Relaxed structures: BaAlSiH

In BaAlSiH, every Ba atom was replaced by Ca, Sr or Pb. Each began in the structure of BaAlSiH, and the atoms and the lattice relaxed within its symmetry.

BaAlSiH (P3m1), relaxed in rVV10:
{"group": "P3m1", "cell": {"a": 4.333, "c": 5.265}, "sites": [["Al", "1a", 0, 0, 0.4634], ["Ba", "1b", "1/3", "2/3", 0.0004], ["H", "1a", 0, 0, 0.133], ["Si", "1c", "2/3", "1/3", 0.5461]]}

CaAlSiH (P3m1), relaxed in rVV10:
{"group": "P3m1", "cell": {"a": 4.134, "c": 4.758}, "sites": [["Al", "1a", 0, 0, 0.4631], ["Ca", "1b", "1/3", "2/3", 0.0058], ["H", "1a", 0, 0, 0.0965], ["Si", "1c", "2/3", "1/3", 0.5775]]}

SrAlSiH (P3m1), relaxed in rVV10:
{"group": "P3m1", "cell": {"a": 4.228, "c": 4.994}, "sites": [["Al", "1a", 0, 0, 0.4636], ["H", "1a", 0, 0, 0.1131], ["Si", "1c", "2/3", "1/3", 0.5616], ["Sr", "1b", "1/3", "2/3", 0.0047]]}

PbAlSiH (P3m1), held on the lattice of BaAlSiH, relaxed in rVV10:
{"group": "P3m1", "cell": {"a": 4.333, "c": 5.264}, "sites": [["Al", "1a", 0, 0, 0.4604], ["H", "1a", 0, 0, 0.1387], ["Pb", "1b", "1/3", "2/3", 0.9509], ["Si", "1c", "2/3", "1/3", 0.5928]]}
